Relaxed structures: In2Sb2Se3Te3

In In2Sb2Se3Te3, one Te atom in 9 (site 3 of 3) was replaced by S or Bi. All runs used one cell of 30 atoms, in which the atoms and the lattice relaxed.

In2Sb2Se3Te3 (P1), relaxed in r2SCAN+D3(BJ):
30
Lattice="7.1425 -4.0953 0.003 -2.3758 4.0992 9.9391 -7.1462 -8.1969 -0.0062" pbc="T T T"
In -1.154 -10.242 1.69
In -1.153 -6.144 1.691
In -1.151 -2.047 1.692
Sb -4.776 -8.198 1.862
Sb 2.368 -8.196 1.866
Sb 2.369 -4.098 1.867
Te -2.343 -8.193 3.357
Te -2.342 -4.096 3.358
Te 4.802 -4.094 3.362
Te -6.008 -6.15 3.532
Te 1.136 -6.148 3.536
Te 1.137 -2.05 3.537
Te -3.508 -6.147 6.45
Te -3.507 -2.049 6.451
Te 3.637 -2.047 6.455
Se -7.141 -4.093 6.687
Se 0.003 -4.091 6.691
Se 0.004 0.007 6.692
In -1.089 -6.138 8.101
Sb -4.819 -4.098 8.104
In -1.088 -2.041 8.102
Sb -4.817 0 8.105
Sb 2.326 0.002 8.109
In -1.087 2.057 8.103
Se -2.424 -4.102 9.91
Se -6.023 -2.049 9.907
Se 1.121 -2.047 9.911
Se -2.423 -0.004 9.911
Se 4.721 -0.002 9.915
Se 1.122 2.05 9.912

S substituting for Te (site 3 of 3) in In2Sb2Se3Te3 (P1), 1 in 9, relaxed in r2SCAN+D3(BJ) (doubtful: the cells may differ in a second way, such as a distortion that only some of them made, so their differences needn't come from the stated change):
30
Lattice="7.1591 -4.1426 0.0017 -2.3968 4.1223 9.924 -7.1624 -8.2912 0.0268" pbc="T T T"
Se -3.349 -6.315 0.042
Se -0.169 -4.053 0.034
Se -0.117 -0.204 0.054
In -1.015 -10.403 1.849
Sb 2.379 -8.328 1.845
In -1.302 -6.078 1.82
Sb 2.36 -4.142 1.755
In -1.018 -2.094 1.796
Sb -4.726 -8.331 1.934
Te 4.779 -4.16 3.285
Te -2.274 -8.305 3.402
Te 1.131 -6.259 3.412
Te -2.41 -4.046 3.459
Te -5.89 -6.222 3.623
Te 1.232 -2.096 3.593
Se -0.017 -4.214 6.529
Te 3.654 -2.097 6.473
Te -3.476 -2.098 6.571
Se 0.02 0.21 6.579
S -3.707 -6.332 6.692
Se -7.265 -4.016 6.862
In -0.88 -1.992 7.726
In -1.44 -6.073 7.785
Sb 2.371 0.067 8.039
Sb -4.844 -4.204 8.245
Sb -4.809 -0.005 8.151
In -1.153 2.148 8.192
Se 0.865 -2.071 9.759
Se -2.404 -4.643 9.858
Se 1.054 2.045 9.894

S substituting for Te (site 3 of 3) in In2Sb2Se3Te3 (P1), 1 in 9, relaxed in rVV10:
30
Lattice="7.2994 -4.1917 -0.0012 -2.4436 4.1784 9.7556 -7.3026 -8.389 0.02" pbc="T T T"
In -1.25 -6.277 1.681
In -1.186 -2.155 1.725
Sb 2.418 -4.201 1.847
In -1.076 -10.443 1.853
Sb -4.844 -8.385 1.947
Sb 2.445 -8.392 1.92
Te 4.911 -4.199 3.375
Te -2.378 -8.347 3.494
Te -2.394 -4.219 3.478
Te 1.158 -6.301 3.558
Te 1.172 -2.108 3.584
Te -6.038 -6.276 3.687
Te -3.593 -2.138 6.223
Te 3.704 -2.101 6.194
Se 0.045 0.054 6.375
S -3.7 -6.332 6.547
Se -0.088 -4.273 6.45
Se -7.353 -4.151 6.453
In -1.051 -2.039 7.791
In -1.36 -6.324 7.852
Sb -4.931 -4.264 7.938
Sb 2.325 -4.24 7.89
Sb 2.448 0.093 7.867
In -1.111 2.111 7.852
Se -2.468 -8.344 9.738
Se -2.514 -4.354 9.75
Se -6.06 -2.161 9.71
Se 1.118 -2.097 9.691
Se -2.522 -0.01 9.696
Se 1.088 2.086 9.712

Bi substituting for Te (site 3 of 3) in In2Sb2Se3Te3 (P1), 1 in 9, relaxed in r2SCAN+D3(BJ):
30
Lattice="7.1865 -4.1069 -0.0093 -2.4144 4.0956 9.8785 -7.1878 -8.2162 0.0251" pbc="T T T"
Se -0.14 -8.082 0.044
Se 3.467 -6.205 0.015
Se -0.056 -4.12 0.027
Se 3.517 -2.05 0
Se -0.124 -0.122 0.034
In -1.175 -10.284 1.729
In -1.108 -2.033 1.748
Sb 2.349 -8.218 1.752
In -1.044 -6.172 1.794
Sb -4.843 -8.218 1.858
Sb 2.386 -4.113 1.897
Te -2.403 -4.124 3.287
Te -2.397 -8.209 3.369
Te 4.822 -4.103 3.392
Te -6.051 -6.164 3.542
Te 1.201 -6.17 3.596
Te 1.172 -2.052 3.569
Bi -3.518 -6.195 6.279
Te -3.53 -2.062 6.445
Te 3.659 -2.065 6.45
Se -7.145 -4.199 6.598
Se 0.053 -4.022 6.586
Se -0.043 -0.009 6.684
In -1.021 -6.161 7.851
Sb -4.836 -4.149 7.992
Sb 2.324 0.009 8.003
In -1.105 -2.073 8.1
Sb -4.854 0.003 8.085
In -1.093 2.069 8.101
Se -6.276 -2.04 9.811

Bi substituting for Te (site 3 of 3) in In2Sb2Se3Te3 (P1), 1 in 9, relaxed in rVV10:
30
Lattice="7.3648 -4.2207 -0.0217 -2.4885 4.2145 9.7483 -7.3658 -8.4432 0.0304" pbc="T T T"
Se -0.11 -8.35 0.015
Se 3.583 -6.373 0.026
Se -0.063 -4.231 0.018
In -1.208 -10.579 1.693
In -1.149 -2.079 1.73
Sb 2.43 -8.444 1.842
In -1.118 -6.336 1.777
Sb -4.953 -8.442 1.912
Sb 2.442 -4.222 1.925
Te -2.434 -8.441 3.442
Te -2.438 -4.228 3.41
Te 4.951 -4.214 3.441
Te 1.203 -6.329 3.633
Te 1.19 -2.106 3.617
Te -6.187 -6.346 3.652
Bi -3.642 -6.353 6.041
Te 3.717 -2.128 6.24
Te -3.651 -2.104 6.253
Se -7.357 -4.269 6.418
Se 0.026 -4.162 6.403
Se -0.052 -0.034 6.461
In -1.101 -6.323 7.786
Sb -4.992 -4.244 7.826
Sb 2.358 0.005 7.812
In -1.149 -2.144 7.927
Sb -5.001 0.002 7.938
In -1.126 2.117 7.894
Se -6.355 -2.098 9.724
Se 4.78 -0.064 9.725
Se 1.109 2.111 9.733
